Crystal record: In3GaSe2S4 (P1)

This crystal was built from In3GaS6 (R3; itself made from In2S3 by substitution) by replacing 33.3% of the S by Se in an ordered pattern.

Structure relaxed by PBE in the program VASP.

Computing times, on virtual CPUs of a shared server
Method | k-points | One run
PBE (VASP) | 6×6×6 | 3.6 min on 8 CPUs
One run is the wall time to compute the 10-atom cell from scratch, at fixed geometry with those k-points, plus any analysis of its bands, orbitals and charges, which differs between methods.

The density of states is a broadened average over interpolated bands, and can be 20% or more from the value at the Fermi level itself. The orbitals' densities at the program's own Fermi level add up to more than the PBE density of states. Two such values in three are over 10% too low, and some by half. The formation energy's elemental references include the S8 molecule.

The crystal is triclinic (P1). Its primitive cell in extended XYZ format, in Å:
10
Lattice="3.3042 -1.8924 5.9775 0.014 3.8711 5.9977 -3.363 -1.9425 5.9943" pbc="T T T"
S 2.297 0.311 7.528
S -1 -2.186 7.532
S -2.479 -0.068 10.477
S 1.258 -1.993 10.444
Se -1.388 1.941 7.499
Se 1.09 2.145 10.434
Ga 0.083 0.094 15.352
In -0.127 -0.081 11.532
In 0.001 -0.106 6.433
In 0.04 0.125 2.617

Its PBE energy of mixing from In3GaS6 and In3GaSe6 in the R3 structure is +8 meV/atom.

Method | Formation energy (eV/atom) | Volume per atom (Å³) | Density of states within 0.4 eV of E_F (states/eV per atom)
PBE | −0.471 | 23.12 | 0.03

It has no band gap in PBE. Local-orbital LDA in the program CP2K disagrees on the formation energy, giving −0.604 eV/atom. The machine-learned potential MACE-MPA-0 has no result, as it relaxes the crystal to another structure.